Computed properties of LuYHg6 (R-3m)

This crystal was modelled from ErYAg6 (R-3m; itself made from YAg3 by substitution) by replacing Er by Lu, then replacing Ag by Hg.

PBEsol: plane-wave DFT (GPAW), gave the structure
MACE-MPA-0: machine-learned potential, relaxed for itself

Computing times, on virtual CPUs of a shared server
Method | k-points | One run
PBEsol (GPAW) | 10×10×10 | 10 min on 8 CPUs
r2SCAN (VASP) | 10×10×10 | not given
MACE-MPA-0 | n/a | under 1 s on 1 CPU
One run is the wall time to compute the 8-atom cell from scratch, at fixed geometry with those k-points, plus any analysis of its bands, orbitals and charges, which differs between methods.

A machine-learned potential finds that this structure, once disturbed, distorts and gains at least 12 meV per atom. The density of states is a broadened average over interpolated bands, and can be 20% or more from the value at the Fermi level itself.

The crystal is trigonal (R-3m). Its primitive cell in extended XYZ format, in Å:
8
Lattice="-2.4988 4.3281 0 2.4988 4.3281 0 2.4988 -1.4427 -8.1694" pbc="T T T"
Y 0 0 0
Hg 2.499 1.443 -7.101
Hg 0 2.885 -5.056
Hg 2.499 4.328 -6.17
Hg 2.499 4.328 -3.113
Hg 0 5.771 -1.068
Hg 0 2.885 -1.999
Lu 2.499 1.443 -4.085

Formation energy (eV/atom): PBEsol gives −0.399, MACE-MPA-0 gives −0.283
Volume per atom (Å³): PBEsol gives 22.09, MACE-MPA-0 gives 23.38
Bulk modulus (GPa): MACE-MPA-0 gives 57
Density of states at E_F (states/eV per atom): PBEsol gives 0.37

It has no band gap in PBEsol. Local-orbital PBEsol in the program SIESTA disagrees on the formation energy, giving −0.649 eV/atom.

At 0 K, MACE-MPA-0 finds it unstable, with imaginary vibration in a supercell of 64 atoms (down to 25i cm⁻¹).